Computed properties of CsTlCu2Br2Cl2 (C2)

CsTlCu2Br2Cl2 was derived from CsTlCu2Cl4 (I222) by replacing 50% of the Cl by Br in an ordered pattern.

r2SCAN: meta-GGA DFT (our DFT code), gave the structure
HSE06: hybrid DFT (our DFT code), relaxed for itself
PBEsol: plane-wave DFT (our DFT code), relaxed for itself

Computing times, on virtual CPUs of a shared AMD EPYC server
Method | k-points | One run
r2SCAN (our DFT code) | 5×5×5 | 2 min on 1 CPU
r2SCAN (GPAW) | 5×5×5 | not given
PBEsol (our DFT code) | 5×5×5 | 94 s on 1 CPU
r2SCAN+SOC (our DFT code) | 5×5×5 | 3.3 min on 2 CPUs
HSE06 (our DFT code) | 3×3×3 | 1.8 min on 1 CPU
HSEsol+SOC (our DFT code) | 3×3×3 | 2.9 min on 8 CPUs
One run is the wall time to compute the 8-atom cell from scratch, at fixed geometry with those k-points, plus any analysis of its bands, orbitals and charges, which differs between methods. Semilocal runs correct the energies, forces and stresses of HSE06 (our DFT code) and HSEsol+SOC (our DFT code) for a coarse k-mesh, and a single run's time leaves them out.

Spin-orbit coupling is left out of the properties listed below, though the crystal holds Tl. The formation energy's elemental references include the Br2 molecule.

data_CsTlCu2Br2Cl2
_symmetry_space_group_name_H-M 'C2'
_symmetry_Int_Tables_number 5
_cell_length_a 11.088
_cell_length_b 8.312
_cell_length_c 7.683
_cell_angle_alpha 90
_cell_angle_beta 131.91
_cell_angle_gamma 90
loop_
_atom_site_label
_atom_site_fract_x
_atom_site_fract_y
_atom_site_fract_z
Cl1 0.3281 0.2004 0.1321
Br1 0.1901 0.2907 0.4812
Cu1 0 0.3454 0.5
Cu2 0 0.665 0.5
Cs1 0 0.0018 0
Tl1 0 0.5054 0

Property | r2SCAN | HSE06 | PBEsol
Band gap (eV) | 2.92 | 4.24 | 2.65
Formation energy (eV/atom) | −1.073 | −1.072 | −0.902
Volume per atom (Å³) | 32.94 | 35.62 | 31.60
Harmonic-mean hole mass (m_e) | 2.52 | n/a | 2.31
Mean electronic permittivity | n/a | n/a | 3.74

In r2SCAN the gap is indirect; the valence edge is mainly Cu d. The hybrid HSEsol+SOC in our DFT code disagrees on the harmonic-mean hole mass, giving 1.48 m_e. LDA in the program GPAW disagrees on the volume per atom, giving 28.48 Å³.

At 0 K, r2SCAN finds no imaginary vibration at the zone centre, though PBEsol finds almost no stiffness against one strain.